Relaxed structures: InGaSe2

A second layer was laid on a sheet of InGaSe2, in different stackings. The atoms and the in-plane lattice relaxed, and the threefold axis kept the layers from sliding.

A sheet of InGaSe2, relaxed in r2SCAN+D3(BJ) (VASP):
4
Lattice="3.8761 0 0 -1.938 3.3568 0 0 0 18.1283" pbc="T T F"
Se 1.938 1.119 6.527
In 0 2.238 7.872
Ga 0 2.238 10.486
Se 1.938 1.119 11.601

A sheet of InGaSe2, relaxed in rev-vdW-DF2 (Quantum ESPRESSO):
4
Lattice="3.9026 0 0 -1.9513 3.3798 0 0 0 18.1283" pbc="T T F"
Se 1.951 1.127 6.5
In 0 2.253 7.863
Ga 0 2.253 10.491
Se 1.951 1.127 11.63

A sheet of InGaSe2, two layers, parallel, Se over Ga, relaxed in r2SCAN+D3(BJ) (VASP):
8
Lattice="3.8776 0 0 -1.9388 3.3581 0 0 0 26.2737" pbc="T T F"
Se 0 2.239 6.444
In 0 0 7.789
Ga 0 0 10.402
Se 0 2.239 11.514
Se 0 0 14.757
In 1.939 1.119 16.1
Ga 1.939 1.119 18.715
Se 0 0 19.828

A sheet of InGaSe2, two layers, parallel, Se over Ga, relaxed in rev-vdW-DF2 (Quantum ESPRESSO):
8
Lattice="3.9107 0 0 -1.9554 3.3868 0 0 0 26.2737" pbc="T T F"
Se 0 2.258 6.445
In 0 0 7.804
Ga 0 0 10.433
Se 0 2.258 11.57
Se 0 0 14.707
In 1.955 1.129 16.067
Ga 1.955 1.129 18.695
Se 0 0 19.83

A sheet of InGaSe2, two layers, parallel, Se over Ga, relaxed in LDA (GPAW):
8
Lattice="3.8256 0 0 -1.9128 3.3131 0 0 0 26.2737" pbc="T T F"
Se 0 2.209 6.608
In 0 0 7.948
Ga 0 0 10.517
Se 0 2.209 11.648
Se 0 0 14.634
In 1.913 1.104 15.977
Ga 1.913 1.104 18.546
Se 0 0 19.673

A sheet of InGaSe2, two layers, parallel, Se over Se, relaxed in r2SCAN+D3(BJ) (VASP):
8
Lattice="3.8735 0 0 -1.9368 3.3546 0 0 0 26.9737" pbc="T T F"
Se 0 2.236 6.472
In 0 0 7.819
Ga 0 0 10.432
Se 0 2.236 11.547
Se 0 2.236 15.424
In 0 0 16.772
Ga 0 0 19.385
Se 0 2.236 20.5

A sheet of InGaSe2, two layers, parallel, Se over Se, relaxed in rev-vdW-DF2 (Quantum ESPRESSO):
8
Lattice="3.8969 0 0 -1.9485 3.3748 0 0 0 26.9737" pbc="T T F"
Se 0 2.25 6.447
In 0 0 7.813
Ga 0 0 10.443
Se 0 2.25 11.585
Se 0 2.25 15.389
In 0 0 16.759
Ga 0 0 19.387
Se 0 2.25 20.528

A sheet of InGaSe2, two layers, parallel, Se over Se, relaxed in LDA (GPAW):
8
Lattice="3.8183 0 0 -1.9091 3.3067 0 0 0 26.9737" pbc="T T F"
Se 0 2.204 6.557
In 0 0 7.902
Ga 0 0 10.47
Se 0 2.204 11.604
Se 0 2.204 15.375
In 0 0 16.724
Ga 0 0 19.293
Se 0 2.204 20.424

A sheet of InGaSe2, two layers, turned 180°, Se over Se, relaxed in r2SCAN+D3(BJ) (VASP):
8
Lattice="3.8736 0 0 -1.9368 3.3546 0 0 0 26.9737" pbc="T T F"
Se 0 2.236 6.474
In 0 0 7.82
Ga 0 0 10.434
Se 0 2.236 11.548
Se 0 2.236 15.423
In 1.937 1.118 16.77
Ga 1.937 1.118 19.383
Se 0 2.236 20.498

A sheet of InGaSe2, two layers, turned 180°, Se over Se, relaxed in rev-vdW-DF2 (Quantum ESPRESSO):
8
Lattice="3.9045 0 0 -1.9523 3.3814 0 0 0 26.9737" pbc="T T F"
Se 0 2.254 6.45
In 0 0 7.812
Ga 0 0 10.441
Se 0 2.254 11.58
Se 0 2.254 15.394
In 1.952 1.127 16.759
Ga 1.952 1.127 19.388
Se 0 2.254 20.526

A sheet of InGaSe2, two layers, turned 180°, Se over Se, relaxed in LDA (GPAW):
8
Lattice="3.8195 0 0 -1.9098 3.3078 0 0 0 26.9737" pbc="T T F"
Se 0 2.205 6.572
In 0 0 7.917
Ga 0 0 10.485
Se 0 2.205 11.618
Se 0 2.205 15.361
In 1.91 1.103 16.71
Ga 1.91 1.103 19.278
Se 0 2.205 20.408

A sheet of InGaSe2, two layers, turned 180°, Se over a hollow, relaxed in r2SCAN+D3(BJ) (VASP):
8
Lattice="3.8786 0 0 -1.9393 3.359 0 0 0 26.2737" pbc="T T F"
Se 0 2.239 6.448
In 0 0 7.792
Ga 0 0 10.406
Se 0 2.239 11.518
Se 1.939 1.12 14.753
In 0 0 16.096
Ga 0 0 18.712
Se 1.939 1.12 19.825

A sheet of InGaSe2, two layers, turned 180°, Se over a hollow, relaxed in rev-vdW-DF2 (Quantum ESPRESSO):
8
Lattice="3.9061 0 0 -1.9531 3.3828 0 0 0 26.2737" pbc="T T F"
Se 0 2.255 6.462
In 0 0 7.823
Ga 0 0 10.453
Se 0 2.255 11.591
Se 1.953 1.128 14.685
In 0 0 16.047
Ga 0 0 18.677
Se 1.953 1.128 19.813

A sheet of InGaSe2, two layers, turned 180°, Se over a hollow, relaxed in LDA (GPAW):
8
Lattice="3.8296 0 0 -1.9148 3.3166 0 0 0 26.2737" pbc="T T F"
Se 0 2.211 6.646
In 0 0 7.986
Ga 0 0 10.555
Se 0 2.211 11.684
Se 1.915 1.106 14.597
In 0 0 15.939
Ga 0 0 18.509
Se 1.915 1.106 19.634
